Relaxed structures: Si3C2

One point defect at a time was put into Si3C2: C vacancy (site 2 of 2); C-on-Si antisite (next to 1 C); F interstitial. The perfect cell has 40 atoms. Its lattice was held, and the atoms relaxed.

Si3C2 (R-3m), relaxed in PBE (VASP):
{"group": "R-3m", "cell": {"a": 3.166, "c": 41.168}, "sites": [["C", "6c", 0, 0, 0.2283], ["C", "6c", 0, 0, 0.3776], ["Si", "6c", 0, 0, 0.029], ["Si", "6c", 0, 0, 0.1824], ["Si", "6c", 0, 0, 0.4236]]}

A neutral C vacancy (site 2 of 2) in Si3C2 (R-3m), 40-atom cell, relaxed in PBE (VASP):
{"group": "R3m", "cell": {"a": 6.332, "c": 41.168}, "sites": [["C", "3a", 0, 0, 0.2281], ["C", "3a", 0, 0, 0.3781], ["C", "3a", 0, 0, 0.7705], ["C", "9b", 0.0003, 0.5001, 0.772], ["C", "9b", 0.0026, 0.5013, 0.2291], ["C", "9b", 0.0028, 0.5014, 0.6217], ["C", "9b", 0.1669, 0.3338, 0.7104], ["Si", "3a", 0, 0, 0.0283], ["Si", "3a", 0, 0, 0.1823], ["Si", "3a", 0, 0, 0.424], ["Si", "3a", 0, 0, 0.581], ["Si", "3a", 0, 0, 0.8163], ["Si", "3a", 0, 0, 0.9706], ["Si", "9b", 0.0003, 0.5002, 0.5761], ["Si", "9b", 0.001, 0.5005, 0.0287], ["Si", "9b", 0.008, 0.504, 0.9704], ["Si", "9b", 0.1669, 0.3339, 0.7566], ["Si", "9b", 0.169, 0.338, 0.1514], ["Si", "9b", 0.1714, 0.3428, 0.5164]]}

A neutral C-on-Si antisite (next to 1 C) in Si3C2 (R-3m), 40-atom cell, relaxed in PBE (VASP):
{"group": "R3m", "cell": {"a": 6.332, "c": 41.168}, "sites": [["C", "3a", 0, 0, 0.1223], ["C", "3a", 0, 0, 0.2729], ["C", "3a", 0, 0, 0.6777], ["C", "3a", 0, 0, 0.7197], ["C", "3a", 0, 0, 0.88], ["C", "9b", 0.0005, 0.5003, 0.7275], ["C", "9b", 0.0049, 0.5025, 0.2745], ["C", "9b", 0.1671, 0.3341, 0.2117], ["C", "9b", 0.169, 0.3379, 0.4538], ["Si", "3a", 0, 0, 0.0762], ["Si", "3a", 0, 0, 0.3186], ["Si", "3a", 0, 0, 0.4689], ["Si", "3a", 0, 0, 0.5289], ["Si", "3a", 0, 0, 0.9268], ["Si", "9b", 0.0023, 0.5012, 0.5298], ["Si", "9b", 0.0024, 0.5012, 0.4706], ["Si", "9b", 0.0128, 0.5064, 0.6821], ["Si", "9b", 0.0375, 0.5187, 0.3209], ["Si", "9b", 0.1673, 0.3346, 0.258], ["Si", "9b", 0.1694, 0.3389, 0.4071]]}

A neutral F interstitial in Si3C2 (R-3m), 40-atom cell, relaxed in PBE (VASP):
{"group": "R3m", "cell": {"a": 6.332, "c": 41.168}, "sites": [["C", "3a", 0, 0, 0.1204], ["C", "3a", 0, 0, 0.2716], ["C", "3a", 0, 0, 0.7279], ["C", "3a", 0, 0, 0.8791], ["C", "9b", 0.0017, 0.5009, 0.121], ["C", "9b", 0.1669, 0.3337, 0.6061], ["C", "9b", 0.1669, 0.3338, 0.0604], ["C", "9b", 0.1714, 0.3428, 0.2123], ["F", "3a", 0, 0, 0.177], ["Si", "3a", 0, 0, 0.0754], ["Si", "3a", 0, 0, 0.3168], ["Si", "3a", 0, 0, 0.4709], ["Si", "3a", 0, 0, 0.5302], ["Si", "3a", 0, 0, 0.6826], ["Si", "3a", 0, 0, 0.924], ["Si", "9b", 0.0009, 0.5005, 0.5294], ["Si", "9b", 0.001, 0.5005, 0.0758], ["Si", "9b", 0.0019, 0.501, 0.318], ["Si", "9b", 0.0055, 0.5028, 0.4701], ["Si", "9b", 0.168, 0.336, 0.2572], ["Si", "9b", 0.1684, 0.3369, 0.0151]]}
